Monoclinic Mg2CdZn2CuO6 from first principles

Mg2CdZn2CuO6 was modelled from Mg2CdZn3O6 (Cm; itself made from ZnO by substitution) by replacing 33.3% of the Zn by Cu in an ordered pattern.

We optimised the atoms and lattice with plane-wave PBE in VASP, keeping the symmetry. For comparison we relaxed it with the machine-learned potential MACE-MPA-0.

Computing times, on virtual CPUs of a shared server
Method | k-points | One run
PBE (VASP) | 10×10×4 | 5.1 min on 16 CPUs
MACE-MPA-0 | n/a | under 1 s on 1 CPU
One run is the wall time to compute the 12-atom cell from scratch, at fixed geometry with those k-points, plus any analysis of its bands, orbitals and charges, which differs between methods.

The density of states is a broadened average over interpolated bands, and can be 20% or more from the value at the Fermi level itself. The orbitals' densities at the program's own Fermi level add up to more than the PBE density of states. Two such values in three are over 10% too low, and some by half. PBE often misses the gap of magnetic compounds like this one. The spins were started parallel, and another order may lie lower.

The crystal is monoclinic (Cm). Its primitive cell in POSCAR format:
Mg2CdZn2CuO6
1.0
0 -3.3538 0
-6.0974 1.6769 0.0224
2.0325 0 -7.6032
O Mg Cu Zn Cd
6 2 1 2 1
Direct
0.859 0.718 0.8024
0.2357 0.4715 0.1312
0.5153 0.0306 0.1484
0.9032 0.8064 0.4216
0.183 0.3661 0.4859
0.5638 0.1276 0.7437
0.1016 0.2033 0.2289
0.7763 0.5526 0.5473
0.3906 0.7812 0.2891
0.0554 0.1108 0.6034
0.4485 0.8971 0.8871
0.728 0.4561 0.9505

Formation energy (eV/atom): PBE gives −1.565, MACE-MPA-0 gives −1.700
Spin moment per atom (μB): PBE gives 0.08
Volume per atom (Å³): PBE gives 12.94, MACE-MPA-0 gives 12.94
Bulk modulus (GPa): MACE-MPA-0 gives 114
Density of states within 0.4 eV of E_F (states/eV per atom): PBE gives 0.25

It has no band gap in PBE, and the states at the Fermi level are mainly Cu d and O p.

At 0 K, MACE-MPA-0 finds no imaginary vibration in a supercell of 24 atoms. Its PBE energy of mixing from Mg2CdZn3O6 and Mg2CdCu3O6 in the Cm structure is +12 meV/atom.